Relaxed structures: NiPt

The outermost plane of Pt on both faces of a (110) film of NiPt was replaced by Si, Fe or Cu. The film has 12 atoms in its cell. They relaxed, at the in-plane lattice that an earlier step gave it.

A (110) film of NiPt, about 12 Å thick ({100} on the underlying cubic axes), spin-polarized, relaxed in PBE (VASP):
12
Lattice="3.6328 0 0 0 3.8399 0 0 0 22.6159" pbc="T T F"
Pt 0 1.92 6.53
Ni 1.816 0 6.604
Pt 0 0 8.432
Ni 1.816 1.92 8.402
Ni 1.816 0 10.349
Pt 0 1.92 10.343
Pt 0 0 12.273
Ni 1.816 1.92 12.267
Ni 1.816 0 14.214
Pt 0 1.92 14.184
Ni 1.816 1.92 16.012
Pt 0 0 16.086

A (110) film of NiPt, about 12 Å thick ({100} on the underlying cubic axes), with Si for the outermost Pt, spin-polarized, relaxed in PBE (VASP):
12
Lattice="3.6328 0 0 0 3.8399 0 0 0 22.5562" pbc="T T F"
Ni 1.816 0 6.565
Si 0 1.92 6.804
Ni 1.816 1.92 8.325
Pt 0 0 8.369
Ni 1.816 0 10.29
Pt 0 1.92 10.346
Pt 0 0 12.21
Ni 1.816 1.92 12.266
Ni 1.816 0 14.231
Pt 0 1.92 14.187
Si 0 0 15.752
Ni 1.816 1.92 15.991

A (110) film of NiPt, about 12 Å thick ({100} on the underlying cubic axes), with Fe for the outermost Pt, spin-polarized, relaxed in PBE (VASP):
12
Lattice="3.6328 0 0 0 3.8399 0 0 0 22.5562" pbc="T T F"
Ni 1.816 0 6.636
Fe 0 1.92 6.643
Ni 1.816 1.92 8.332
Pt 0 0 8.373
Ni 1.816 0 10.308
Pt 0 1.92 10.331
Pt 0 0 12.225
Ni 1.816 1.92 12.248
Ni 1.816 0 14.224
Pt 0 1.92 14.183
Fe 0 0 15.914
Ni 1.816 1.92 15.92

A (110) film of NiPt, about 12 Å thick ({100} on the underlying cubic axes), with Cu for the outermost Pt, spin-polarized, relaxed in PBE (VASP):
12
Lattice="3.6328 0 0 0 3.8399 0 0 0 22.5562" pbc="T T F"
Cu 0 1.92 6.611
Ni 1.816 0 6.694
Pt 0 0 8.391
Ni 1.816 1.92 8.384
Ni 1.816 0 10.319
Pt 0 1.92 10.323
Pt 0 0 12.233
Ni 1.816 1.92 12.238
Ni 1.816 0 14.172
Pt 0 1.92 14.165
Cu 0 0 15.946
Ni 1.816 1.92 15.862
